Relaxed structures: Bi2Si3O9

In Bi2Si3O9, one Si atom in 6 was replaced by Mn, Pt or Au. All runs used one cell of 28 atoms, in which the atoms and the lattice relaxed.

Bi2Si3O9 (P63/m), relaxed in HISS:
{"group": "P6_3/m", "cell": {"a": 6.842, "c": 9.494}, "sites": [["Bi", "4f", "1/3", "2/3", 0.0214], ["O", "6h", 0.0572, 0.8132, 0.25], ["O", "12i", 0.0835, 0.6671, 0.6095], ["Si", "6h", 0.0664, 0.7876, 0.75]]}

Mn substituting for Si in Bi2Si3O9 (P63/m), 1 in 6, spin-polarized, relaxed in HSE06:
28
Lattice="6.9087 0.0181 0 -3.4391 5.9464 0 0 0 9.5988" pbc="T T T"
Bi 0.01 3.95 0.193
O 2.592 0.469 0.954
O 5.151 1.994 1.042
O 2.565 3.491 1.056
Mn 1.722 0.457 2.4
Si 5.736 1.342 2.4
O 0.414 1.726 2.4
Si 3.013 4.293 2.4
O -2.322 4.647 2.4
O 2.104 5.666 2.4
O 2.565 3.491 3.744
O 2.592 0.469 3.845
O 5.151 1.994 3.757
Bi 0.01 3.95 4.606
Bi 3.483 2.081 5.032
O 0.864 2.451 5.859
O -1.753 3.929 5.856
O 0.875 5.448 5.86
O 1.477 0.312 7.199
O 5.863 1.11 7.199
Si 0.498 1.632 7.199
O 3.004 4.48 7.199
Si -2.271 4.662 7.199
Si 1.761 5.549 7.199
O 0.864 2.451 8.539
O -1.753 3.929 8.542
O 0.875 5.448 8.539
Bi 3.483 2.081 9.366

Mn substituting for Si in Bi2Si3O9 (P63/m), 1 in 6, spin-polarized, relaxed in PBEsol:
28
Lattice="6.8167 0.0179 0 -3.3933 5.891 0 0 0 9.5693" pbc="T T T"
Bi 0.008 3.911 0.275
O 2.575 0.418 0.937
O 5.107 2.009 1.016
O 2.494 3.451 1.034
Mn 1.715 0.457 2.392
Si 5.652 1.344 2.392
O 0.437 1.743 2.392
Si 2.97 4.229 2.392
O -2.258 4.571 2.392
O 2.049 5.609 2.392
O 2.575 0.418 3.848
O 5.107 2.009 3.768
O 2.494 3.451 3.751
Bi 0.008 3.911 4.509
Bi 3.43 2.05 5.096
O 0.904 2.437 5.822
O -1.747 3.854 5.821
O 0.824 5.444 5.821
O 1.492 0.31 7.177
O 5.766 1.139 7.177
Si 0.508 1.639 7.177
O 2.937 4.42 7.177
Si -2.236 4.601 7.177
Si 1.705 5.512 7.177
O 0.904 2.437 8.532
O -1.747 3.854 8.532
O 0.824 5.444 8.533
Bi 3.43 2.05 9.258

Mn substituting for Si in Bi2Si3O9 (P63/m), 1 in 6, spin-polarized, relaxed in r2SCAN:
28
Lattice="6.862 0.0126 0 -3.4205 5.9291 0 0 0 9.5064" pbc="T T T"
Bi 0.004 3.94 0.258
O 2.569 0.446 0.923
O 5.115 1.983 1.014
O 2.543 3.471 1.03
Mn 1.692 0.452 2.377
Si 5.689 1.337 2.377
O 0.416 1.758 2.377
Si 3.004 4.256 2.377
O -2.273 4.602 2.377
O 2.106 5.64 2.377
O 5.115 1.983 3.739
O 2.543 3.471 3.724
O 2.569 0.446 3.831
Bi 0.004 3.94 4.495
Bi 3.449 2.059 5.049
O 0.87 2.45 5.786
O -1.747 3.913 5.785
O 0.85 5.445 5.786
O 1.48 0.321 7.13
O 5.811 1.117 7.13
Si 0.494 1.642 7.13
O 2.974 4.463 7.13
Si -2.251 4.652 7.13
Si 1.732 5.532 7.13
O 0.87 2.45 8.474
O -1.747 3.913 8.475
O 0.85 5.445 8.473
Bi 3.449 2.059 9.21

Mn substituting for Si in Bi2Si3O9 (P63/m), 1 in 6, spin-polarized, relaxed in HISS:
28
Lattice="6.8755 0.0159 0 -3.4244 5.9188 0 0 0 9.4881" pbc="T T T"
Bi 0.008 3.932 0.219
O 2.577 0.485 0.935
O 5.106 1.971 1.024
O 2.571 3.46 1.036
Mn 1.714 0.466 2.372
Si 5.695 1.328 2.372
O 0.397 1.715 2.372
Si 3.008 4.262 2.372
O -2.306 4.636 2.372
O 2.102 5.629 2.372
O 5.106 1.971 3.72
O 2.571 3.46 3.708
O 2.577 0.485 3.809
Bi 0.008 3.932 4.526
Bi 3.466 2.067 5.002
O 0.842 2.45 5.783
O -1.729 3.922 5.781
O 0.87 5.403 5.785
O 1.464 0.321 7.116
O 5.832 1.095 7.116
Si 0.486 1.633 7.116
O 3 4.463 7.116
Si -2.249 4.647 7.116
Si 1.751 5.512 7.116
O 0.842 2.45 8.449
O 0.87 5.403 8.447
O -1.729 3.922 8.451
Bi 3.466 2.067 9.23

Pt substituting for Si in Bi2Si3O9 (P63/m), 1 in 6, relaxed in HSE06:
28
Lattice="6.829 -0.0183 0 -3.4306 5.9793 0 0 0 9.6514" pbc="T T T"
Bi -0.039 3.987 0.197
O 2.305 0.391 0.729
O 5.017 1.832 1.036
O 2.62 3.476 1.069
Pt 1.63 0.554 2.413
Si 5.675 1.328 2.413
O 0.358 2.067 2.413
Si 3.159 4.228 2.413
O -2.035 4.451 2.413
O 2.338 5.671 2.413
O 5.017 1.832 3.789
O 2.62 3.476 3.756
O 2.305 0.391 4.096
Bi -0.039 3.987 4.629
Bi 3.399 2.065 5.114
O 0.849 2.476 5.895
O -1.766 3.943 5.904
O 0.808 5.48 5.897
O 1.463 0.324 7.239
O 5.777 1.103 7.239
Si 0.489 1.656 7.239
O 2.922 4.498 7.239
Si -2.276 4.702 7.239
Si 1.69 5.574 7.239
O 0.849 2.476 8.582
O -1.766 3.943 8.573
O 0.808 5.48 8.58
Bi 3.399 2.065 9.363

Pt substituting for Si in Bi2Si3O9 (P63/m), 1 in 6, relaxed in PBEsol:
28
Lattice="6.7114 -0.0221 0 -3.3749 5.9356 0 0 0 9.6307" pbc="T T T"
Bi -0.049 3.954 0.278
O 2.221 0.339 0.685
O 4.982 1.86 1.009
O 2.553 3.449 1.048
Pt 1.622 0.547 2.408
Si 5.587 1.324 2.408
O 0.405 2.092 2.408
Si 3.107 4.178 2.408
O -1.944 4.388 2.408
O 2.246 5.615 2.408
O 4.982 1.86 3.807
O 2.553 3.449 3.767
O 2.221 0.339 4.13
Bi -0.049 3.954 4.537
Bi 3.33 2.028 5.174
O 0.881 2.464 5.864
O -1.75 3.871 5.88
O 0.749 5.482 5.864
O 1.473 0.321 7.223
O 5.651 1.13 7.223
Si 0.494 1.663 7.223
O 2.841 4.445 7.223
Si -2.23 4.651 7.223
Si 1.62 5.544 7.223
O 0.881 2.464 8.582
O -1.75 3.871 8.566
O 0.749 5.482 8.582
Bi 3.33 2.028 9.272

Pt substituting for Si in Bi2Si3O9 (P63/m), 1 in 6, relaxed in r2SCAN:
28
Lattice="6.7798 -0.023 0 -3.4101 5.9643 0 0 0 9.5834" pbc="T T T"
Bi -0.037 3.983 0.253
O 2.263 0.37 0.684
O 4.987 1.825 1.013
O 2.588 3.456 1.049
Pt 1.631 0.565 2.396
Si 5.622 1.31 2.396
O 0.357 2.076 2.396
Si 3.134 4.198 2.396
O -2.005 4.417 2.396
O 2.299 5.638 2.396
O 2.588 3.456 3.743
O 4.987 1.825 3.778
O 2.263 0.37 4.108
Bi -0.037 3.983 4.539
Bi 3.368 2.05 5.137
O 0.859 2.476 5.84
O 0.791 5.48 5.843
O -1.752 3.924 5.852
O 1.47 0.331 7.188
O 5.728 1.111 7.188
Si 0.49 1.665 7.188
O 2.898 4.483 7.188
Si -2.248 4.692 7.188
Si 1.667 5.562 7.188
O 0.859 2.476 8.535
O -1.752 3.924 8.523
O 0.791 5.48 8.532
Bi 3.368 2.05 9.238

Pt substituting for Si in Bi2Si3O9 (P63/m), 1 in 6, relaxed in HISS:
28
Lattice="6.8028 -0.0198 0 -3.4188 5.9453 0 0 0 9.5623" pbc="T T T"
Bi -0.037 3.968 0.215
O 2.304 0.406 0.722
O 4.972 1.81 1.025
O 2.616 3.438 1.055
Pt 1.622 0.551 2.391
Si 5.64 1.319 2.391
O 0.342 2.046 2.391
Si 3.143 4.189 2.391
O -2.037 4.436 2.391
O 2.342 5.635 2.391
O 2.616 3.438 3.727
O 4.972 1.81 3.756
O 2.304 0.406 4.059
Bi -0.037 3.968 4.566
Bi 3.385 2.047 5.09
O 0.833 2.475 5.836
O -1.744 3.929 5.844
O 0.809 5.435 5.839
O 1.454 0.331 7.172
O 5.757 1.09 7.172
Si 0.483 1.656 7.172
O 2.923 4.475 7.172
Si -2.255 4.68 7.172
Si 1.685 5.535 7.172
O 0.833 2.475 8.507
O -1.744 3.929 8.5
O 0.809 5.435 8.504
Bi 3.385 2.047 9.253

Au substituting for Si in Bi2Si3O9 (P63/m), 1 in 6, spin-polarized, relaxed in HSE06:
28
Lattice="6.769 -0.0242 0 -3.4059 5.9647 0 0 0 9.7714" pbc="T T T"
Bi -0.037 3.983 0.172
O 2.125 0.403 0.607
O 4.948 1.788 1.072
O 2.609 3.454 1.092
Au 1.686 0.496 2.443
Si 5.656 1.323 2.443
O 0.383 2.072 2.443
Si 3.134 4.192 2.443
O -1.978 4.417 2.443
O 2.372 5.651 2.443
O 4.948 1.788 3.813
O 2.609 3.454 3.793
O 2.125 0.403 4.279
Bi -0.037 3.983 4.714
Bi 3.35 2.032 5.178
O 0.859 2.496 5.988
O -1.742 3.928 5.997
O 0.796 5.482 5.982
O 1.469 0.335 7.329
O 5.727 1.117 7.329
Si 0.498 1.669 7.329
O 2.894 4.492 7.329
Si -2.246 4.695 7.329
Si 1.671 5.573 7.329
O 0.859 2.496 8.669
O -1.742 3.928 8.66
O 0.796 5.482 8.675
Bi 3.35 2.032 9.479

Au substituting for Si in Bi2Si3O9 (P63/m), 1 in 6, spin-polarized, relaxed in PBEsol:
28
Lattice="6.6781 -0.0152 0 -3.3525 5.9 0 0 0 9.7433" pbc="T T T"
Bi -0.058 3.941 0.257
O 2.098 0.344 0.574
O 4.944 1.849 1.04
O 2.545 3.421 1.072
Au 1.707 0.498 2.436
Si 5.596 1.347 2.436
O 0.43 2.1 2.436
Si 3.09 4.138 2.436
O -1.909 4.337 2.436
O 2.317 5.605 2.436
O 4.944 1.849 3.832
O 2.545 3.421 3.799
O 2.098 0.344 4.298
Bi -0.058 3.941 4.615
Bi 3.294 1.991 5.231
O 0.755 5.465 5.942
O 0.889 2.478 5.952
O -1.728 3.836 5.969
O 1.477 0.329 7.307
O 5.624 1.146 7.307
Si 0.499 1.669 7.307
O 2.834 4.424 7.307
Si -2.206 4.621 7.307
Si 1.62 5.525 7.307
O -1.728 3.836 8.646
O 0.889 2.478 8.663
O 0.755 5.465 8.672
Bi 3.294 1.991 9.384

Au substituting for Si in Bi2Si3O9 (P63/m), 1 in 6, spin-polarized, relaxed in r2SCAN:
28
Lattice="6.7346 -0.0228 0 -3.3875 5.9355 0 0 0 9.7012" pbc="T T T"
Bi -0.039 3.97 0.23
O 2.113 0.38 0.567
O 4.931 1.796 1.048
O 2.576 3.429 1.073
Au 1.711 0.511 2.425
Si 5.617 1.319 2.425
O 0.377 2.084 2.425
Si 3.111 4.16 2.425
O -1.964 4.375 2.425
O 2.348 5.621 2.425
O 4.931 1.796 3.803
O 2.576 3.429 3.778
O 2.113 0.38 4.284
Bi -0.039 3.97 4.621
Bi 3.328 2.016 5.2
O 0.868 2.491 5.932
O -1.727 3.895 5.944
O 0.788 5.469 5.925
O 1.475 0.339 7.276
O 5.692 1.125 7.276
Si 0.498 1.672 7.276
O 2.881 4.464 7.276
Si -2.221 4.668 7.276
Si 1.658 5.547 7.276
O 0.868 2.491 8.62
O -1.727 3.895 8.607
O 0.788 5.469 8.627
Bi 3.328 2.016 9.352

Au substituting for Si in Bi2Si3O9 (P63/m), 1 in 6, spin-polarized, relaxed in HISS:
28
Lattice="6.7351 -0.0292 0 -3.3934 5.934 0 0 0 9.679" pbc="T T T"
Bi -0.034 3.962 0.191
O 2.109 0.419 0.601
O 4.898 1.761 1.061
O 2.603 3.416 1.076
Au 1.666 0.491 2.42
Si 5.615 1.307 2.42
O 0.371 2.049 2.42
Si 3.116 4.155 2.42
O -1.974 4.407 2.42
O 2.363 5.612 2.42
O 4.898 1.761 3.779
O 2.603 3.416 3.763
O 2.109 0.419 4.239
Bi -0.034 3.962 4.648
Bi 3.332 2.015 5.153
O 0.843 2.496 5.927
O -1.718 3.917 5.934
O 0.792 5.439 5.921
O 1.46 0.343 7.259
O 5.7 1.102 7.259
Si 0.492 1.67 7.259
O 2.888 4.47 7.259
Si -2.224 4.675 7.259
Si 1.661 5.535 7.259
O 0.843 2.496 8.591
O -1.718 3.917 8.584
O 0.792 5.439 8.598
Bi 3.332 2.015 9.366
